Au5Sn4 (I4/m)

The starting structure is a calculated one from the Alexandria database (agm005536924).

Method
The geometry is from PBEsol (our DFT code, 420 eV cutoff) under symmetry constraints. Single-point runs followed with the hybrid HSE06 (our DFT code). Values from the machine-learned potential PET-OMat-S follow a separate relaxation.

Computing times, on virtual CPUs of a shared AMD EPYC server
Method | k-points | One run
PBEsol (our DFT code) | 8×8×8 | 98 s on 1 CPU
r2SCAN (VASP) | 8×8×8 | not given
OFR2 (VASP) | 8×8×8 | not given
HSE06 (our DFT code) | 8×8×8 | 81 s on 16 CPUs
PET-OMat-S | n/a | under 1 s on 1 CPU
One run is the wall time to compute the 9-atom cell from scratch, at fixed geometry with those k-points, plus any analysis of its bands, orbitals and charges, which differs between methods.

HSE06 tends to make a metal's bands too wide and its moments too large, so a GGA is often nearer to measurement. The density of states is a broadened average over interpolated bands, and can be 20% or more from the value at the Fermi level itself.

Structure
data_Au5Sn4
_symmetry_space_group_name_H-M 'I4/m'
_symmetry_Int_Tables_number 87
_cell_length_a 10.211
_cell_length_b 10.211
_cell_length_c 4.053
_cell_angle_alpha 90
_cell_angle_beta 90
_cell_angle_gamma 90
loop_
_atom_site_label
_atom_site_fract_x
_atom_site_fract_y
_atom_site_fract_z
Sn1 0.0961 0.2697 0
Au1 0 0 0
Au2 0.3078 0.4231 0

Properties
Formation energy (eV/atom): PBEsol gives −0.072, PET-OMat-S gives −0.104
Volume per atom (Å³): PBEsol gives 23.47, PET-OMat-S gives 25.01
Bulk modulus (GPa): PET-OMat-S gives 58
Density of states at E_F (states/eV per atom): PBEsol gives 0.42, HSE06 gives 0.35
Highest phonon at Γ (cm⁻¹): PBEsol gives 166, PET-OMat-S gives 150

It has no band gap in PBEsol. It has none in HSE06 either.

Stability
At 0 K, PBEsol finds almost no stiffness against one strain.